Relaxed structures: In3Al2P3As2

In In3Al2P3As2 at 1.5 GPa, every P atom was replaced by N or Sb. Each began in the structure of In3Al2P3As2, and the atoms and the lattice relaxed at 1.5 GPa within its symmetry.

In3Al2P3As2 (R3m), at 1.5 GPa, relaxed in r2SCAN (our DFT code):
{"group": "R3m", "cell": {"a": 4.08, "c": 50.15}, "sites": [["Al", "3a", 0, 0, 0.6015], ["Al", "3a", 0, 0, 0.9991], ["As", "3a", 0, 0, 0.1517], ["As", "3a", 0, 0, 0.9503], ["In", "3a", 0, 0, 0.2037], ["In", "3a", 0, 0, 0.3968], ["In", "3a", 0, 0, 0.7983], ["P", "3a", 0, 0, 0.3459], ["P", "3a", 0, 0, 0.5548], ["P", "3a", 0, 0, 0.7479]]}

In3Al2P3As2 (R3m), at 1.5 GPa, relaxed in r2SCAN+SOC (our DFT code):
{"group": "R3m", "cell": {"a": 4.079, "c": 50.138}, "sites": [["Al", "3a", 0, 0, 0.6015], ["Al", "3a", 0, 0, 0.9991], ["As", "3a", 0, 0, 0.1517], ["As", "3a", 0, 0, 0.9503], ["In", "3a", 0, 0, 0.2037], ["In", "3a", 0, 0, 0.3968], ["In", "3a", 0, 0, 0.7983], ["P", "3a", 0, 0, 0.3459], ["P", "3a", 0, 0, 0.5548], ["P", "3a", 0, 0, 0.7479]]}

In3Al2P3As2 (R3m), at 1.5 GPa, relaxed in HISS (our DFT code):
{"group": "R3m", "cell": {"a": 4.06, "c": 49.849}, "sites": [["Al", "3a", 0, 0, 0.6014], ["Al", "3a", 0, 0, 0.9992], ["As", "3a", 0, 0, 0.1516], ["As", "3a", 0, 0, 0.9502], ["In", "3a", 0, 0, 0.2036], ["In", "3a", 0, 0, 0.397], ["In", "3a", 0, 0, 0.7984], ["P", "3a", 0, 0, 0.3461], ["P", "3a", 0, 0, 0.5545], ["P", "3a", 0, 0, 0.748]]}

In3Al2N3As2 (R3m), at 1.5 GPa, relaxed in r2SCAN (our DFT code):
{"group": "R3m", "cell": {"a": 3.641, "c": 46.299}, "sites": [["Al", "3a", 0, 0, 0.4028], ["Al", "3a", 0, 0, 0.9951], ["As", "3a", 0, 0, 0.0473], ["As", "3a", 0, 0, 0.8474], ["In", "3a", 0, 0, 0.2105], ["In", "3a", 0, 0, 0.6045], ["In", "3a", 0, 0, 0.7909], ["N", "3a", 0, 0, 0.2565], ["N", "3a", 0, 0, 0.4433], ["N", "3a", 0, 0, 0.6516]]}

In3Al2N3As2 (R3m), at 1.5 GPa, relaxed in PBEsol (our DFT code):
{"group": "R3m", "cell": {"a": 3.609, "c": 46.662}, "sites": [["Al", "3a", 0, 0, 0.4032], ["Al", "3a", 0, 0, 0.9944], ["As", "3a", 0, 0, 0.0466], ["As", "3a", 0, 0, 0.8472], ["In", "3a", 0, 0, 0.2113], ["In", "3a", 0, 0, 0.6047], ["In", "3a", 0, 0, 0.7909], ["N", "3a", 0, 0, 0.2567], ["N", "3a", 0, 0, 0.4434], ["N", "3a", 0, 0, 0.6516]]}

In3Al2N3As2 (R3m), at 1.5 GPa, relaxed in r2SCAN+SOC (our DFT code):
{"group": "R3m", "cell": {"a": 3.64, "c": 46.316}, "sites": [["Al", "3a", 0, 0, 0.4028], ["Al", "3a", 0, 0, 0.9951], ["As", "3a", 0, 0, 0.0473], ["As", "3a", 0, 0, 0.8474], ["In", "3a", 0, 0, 0.2105], ["In", "3a", 0, 0, 0.6045], ["In", "3a", 0, 0, 0.7909], ["N", "3a", 0, 0, 0.2565], ["N", "3a", 0, 0, 0.4433], ["N", "3a", 0, 0, 0.6516]]}

In3Al2N3As2 (R3m), at 1.5 GPa, relaxed in HSE06 (our DFT code):
{"group": "R3m", "cell": {"a": 3.636, "c": 46.204}, "sites": [["Al", "3a", 0, 0, 0.403], ["Al", "3a", 0, 0, 0.9951], ["As", "3a", 0, 0, 0.0474], ["As", "3a", 0, 0, 0.8474], ["In", "3a", 0, 0, 0.2104], ["In", "3a", 0, 0, 0.6044], ["In", "3a", 0, 0, 0.7909], ["N", "3a", 0, 0, 0.2565], ["N", "3a", 0, 0, 0.4436], ["N", "3a", 0, 0, 0.6514]]}

In3Al2N3As2 (R3m), at 1.5 GPa, relaxed in HISS (our DFT code):
{"group": "R3m", "cell": {"a": 3.616, "c": 45.917}, "sites": [["Al", "3a", 0, 0, 0.403], ["Al", "3a", 0, 0, 0.9951], ["As", "3a", 0, 0, 0.0475], ["As", "3a", 0, 0, 0.8475], ["In", "3a", 0, 0, 0.2103], ["In", "3a", 0, 0, 0.6042], ["In", "3a", 0, 0, 0.7911], ["N", "3a", 0, 0, 0.2563], ["N", "3a", 0, 0, 0.4437], ["N", "3a", 0, 0, 0.6511]]}

In3Al2N3As2 (R3m), at 1.5 GPa, relaxed in LDA (CP2K):
{"group": "R3m", "cell": {"a": 3.593, "c": 46.301}, "sites": [["Al", "3a", 0, 0, 0.0053], ["Al", "3a", 0, 0, 0.597], ["As", "3a", 0, 0, 0.1528], ["As", "3a", 0, 0, 0.9531], ["In", "3a", 0, 0, 0.2092], ["In", "3a", 0, 0, 0.3952], ["In", "3a", 0, 0, 0.7889], ["N", "3a", 0, 0, 0.3483], ["N", "3a", 0, 0, 0.5568], ["N", "3a", 0, 0, 0.7432]]}

In3Al2Sb3As2 (R3m), at 1.5 GPa, relaxed in r2SCAN (our DFT code):
{"group": "R3m", "cell": {"a": 4.353, "c": 53.582}, "sites": [["Al", "3a", 0, 0, 0.6036], ["Al", "3a", 0, 0, 0.9951], ["As", "3a", 0, 0, 0.1519], ["As", "3a", 0, 0, 0.9493], ["In", "3a", 0, 0, 0.2007], ["In", "3a", 0, 0, 0.3969], ["In", "3a", 0, 0, 0.8029], ["Sb", "3a", 0, 0, 0.3447], ["Sb", "3a", 0, 0, 0.5544], ["Sb", "3a", 0, 0, 0.7506]]}

In3Al2Sb3As2 (R3m), at 1.5 GPa, relaxed in PBEsol (our DFT code):
{"group": "R3m", "cell": {"a": 4.336, "c": 53.322}, "sites": [["Al", "3a", 0, 0, 0.6037], ["Al", "3a", 0, 0, 0.9951], ["As", "3a", 0, 0, 0.1519], ["As", "3a", 0, 0, 0.9491], ["In", "3a", 0, 0, 0.2007], ["In", "3a", 0, 0, 0.3968], ["In", "3a", 0, 0, 0.803], ["Sb", "3a", 0, 0, 0.3447], ["Sb", "3a", 0, 0, 0.5544], ["Sb", "3a", 0, 0, 0.7507]]}

In3Al2Sb3As2 (R3m), at 1.5 GPa, relaxed in r2SCAN+SOC (our DFT code):
{"group": "R3m", "cell": {"a": 4.352, "c": 53.584}, "sites": [["Al", "3a", 0, 0, 0.0049], ["Al", "3a", 0, 0, 0.3964], ["As", "3a", 0, 0, 0.0507], ["As", "3a", 0, 0, 0.8481], ["In", "3a", 0, 0, 0.197], ["In", "3a", 0, 0, 0.6032], ["In", "3a", 0, 0, 0.7993], ["Sb", "3a", 0, 0, 0.2493], ["Sb", "3a", 0, 0, 0.4456], ["Sb", "3a", 0, 0, 0.6553]]}

In3Al2Sb3As2 (R3m), at 1.5 GPa, relaxed in HSE06 (our DFT code):
{"group": "R3m", "cell": {"a": 4.351, "c": 53.519}, "sites": [["Al", "3a", 0, 0, 0.0048], ["Al", "3a", 0, 0, 0.3965], ["As", "3a", 0, 0, 0.0507], ["As", "3a", 0, 0, 0.8481], ["In", "3a", 0, 0, 0.1971], ["In", "3a", 0, 0, 0.6031], ["In", "3a", 0, 0, 0.7993], ["Sb", "3a", 0, 0, 0.2494], ["Sb", "3a", 0, 0, 0.4457], ["Sb", "3a", 0, 0, 0.6553]]}

In3Al2Sb3As2 (R3m), at 1.5 GPa, relaxed in HISS (our DFT code):
{"group": "R3m", "cell": {"a": 4.33, "c": 53.235}, "sites": [["Al", "3a", 0, 0, 0.0047], ["Al", "3a", 0, 0, 0.3966], ["As", "3a", 0, 0, 0.0507], ["As", "3a", 0, 0, 0.8482], ["In", "3a", 0, 0, 0.1971], ["In", "3a", 0, 0, 0.6029], ["In", "3a", 0, 0, 0.7994], ["Sb", "3a", 0, 0, 0.2494], ["Sb", "3a", 0, 0, 0.4459], ["Sb", "3a", 0, 0, 0.6551]]}

In3Al2Sb3As2 (R3m), at 1.5 GPa, relaxed in LDA (CP2K):
{"group": "R3m", "cell": {"a": 4.306, "c": 52.912}, "sites": [["Al", "3a", 0, 0, 0.0048], ["Al", "3a", 0, 0, 0.3964], ["As", "3a", 0, 0, 0.0508], ["As", "3a", 0, 0, 0.8482], ["In", "3a", 0, 0, 0.1971], ["In", "3a", 0, 0, 0.6031], ["In", "3a", 0, 0, 0.7993], ["Sb", "3a", 0, 0, 0.2494], ["Sb", "3a", 0, 0, 0.4457], ["Sb", "3a", 0, 0, 0.6553]]}
